Crystal record: Li4Ta3NbO12 (Im-3m)

This crystal was built from K4Ta3NbO12 (Im-3m) by replacing K by Li.

We optimised the atoms and lattice with plane-wave HSE06 in VASP, keeping the symmetry. For comparison we relaxed it with r2SCAN (VASP), the machine-learned potential SevenNet-0 and PBEsol (Quantum ESPRESSO).

Computing times, on virtual CPUs of a shared AMD EPYC server
Method | k-points | One run
HSE06 (VASP) | 2×2×2 | not given
PBEsol (Quantum ESPRESSO) | 4×4×4 | 2.4 min on 8 CPUs
r2SCAN (VASP) | 4×4×4 | not given
SevenNet-0 | n/a | under 1 s on 1 CPU
One run is the wall time to compute the 20-atom cell from scratch, at fixed geometry with those k-points, plus any analysis of its bands, orbitals and charges, which differs between methods. Semilocal runs correct the energies, forces and stresses of HSE06 (VASP) for a coarse k-mesh, and a single run's time leaves them out.

A machine-learned potential finds that this structure, once disturbed, distorts and gains at least 122 meV per atom. The HSE06 k-mesh is coarse, which can put its gap about 0.1 eV off.

data_Li4Ta3NbO12
_symmetry_space_group_name_H-M 'Im-3m'
_symmetry_Int_Tables_number 229
_cell_length_a 7.841
_cell_length_b 7.841
_cell_length_c 7.841
_cell_angle_alpha 90
_cell_angle_beta 90
_cell_angle_gamma 90
loop_
_atom_site_label
_atom_site_fract_x
_atom_site_fract_y
_atom_site_fract_z
O1 0 0.25 0.5
O2 0 0 0.2495
Li1 0.25 0.25 0.25
Nb1 0 0 0
Ta1 0 0 0.5

Ta has 6 O at 1.96 Å; Nb has 6 O at 1.96 Å.

Property | Method and value
Band gap (eV) | HSE06 gives 3.54, r2SCAN gives 2.60, PBEsol gives 2.17
Formation energy (eV/atom) | HSE06 gives −2.643, r2SCAN gives −2.774, SevenNet-0 gives −2.535, PBEsol gives −2.596
Volume per atom (Å³) | HSE06 gives 12.05, r2SCAN gives 12.17, SevenNet-0 gives 12.52, PBEsol gives 12.04
Bulk modulus (GPa) | SevenNet-0 gives 195

In HSE06 the gap is nearly direct; the valence edge is mainly O p; the conduction edge is mainly Ta d and Nb d.

A sample of this composition has been made, with a cell that fits R3c (Buryy et al., 2021).

At 0 K, SevenNet-0 finds it unstable, with imaginary vibration at the zone centre (down to 256i cm⁻¹).